Relaxed structures: CoNiB2

Films of CoNiB2 with (100) faces were cut to different thicknesses. Each has the bulk's composition, and bare surfaces. Indices refer to the conventional cell of the ordered crystal (C2/m). The in-plane lattice was held at the bulk's, and all atoms relaxed.

The (100) surface of CoNiB2 (C2/m), 3.6 Å film, relaxed in PBEsol (VASP):
8
Lattice="5.9657 0 0 0 2.8645 0 0 0 15.1168" pbc="T T F"
Ni 3.669 1.432 6.537
Co 0.786 1.432 6.645
B 2.219 0 7.019
B 5.217 0 7.025
B 0.735 0 8.092
B 3.732 0 8.097
Co 5.165 1.432 8.472
Ni 2.282 1.432 8.58

The (100) surface of CoNiB2 (C2/m), 7.2 Å film, relaxed in PBEsol (VASP):
16
Lattice="5.9657 0 0 0 2.8645 0 0 0 18.7249" pbc="T T F"
Ni 3.684 1.432 6.579
Co 0.771 1.432 6.657
B 2.21 0 6.977
B 5.228 0 7.017
B 3.736 0 8.04
B 0.725 0 8.091
Ni 2.248 1.432 8.619
Co 5.183 1.432 8.566
Ni 3.696 0 10.105
Co 0.762 0 10.159
B 5.22 1.432 10.634
B 2.208 1.432 10.685
B 0.716 1.432 11.708
B 3.735 1.432 11.748
Ni 2.261 0 12.146
Co 5.174 0 12.068

The (100) surface of CoNiB2 (C2/m), 10.8 Å film, relaxed in PBEsol (VASP):
24
Lattice="5.9657 0 0 0 2.8645 0 0 0 22.333" pbc="T T F"
Ni 3.673 1.432 6.582
Co 0.752 1.432 6.653
B 2.199 0 6.978
B 5.214 0 7.015
B 3.724 0 8.037
B 0.713 0 8.085
Ni 2.234 1.432 8.632
Co 5.174 1.432 8.576
Ni 3.702 0 10.12
Co 0.745 0 10.161
B 5.226 1.432 10.634
B 2.202 1.432 10.665
B 0.711 1.432 11.699
B 3.735 1.432 11.668
Ni 2.235 0 12.213
Co 5.192 0 12.172
Ni 3.703 1.432 13.701
Co 0.763 1.432 13.757
B 5.224 0 14.248
B 2.213 0 14.296
B 0.723 0 15.318
B 3.738 0 15.355
Co 5.185 1.432 15.68
Ni 2.264 1.432 15.751
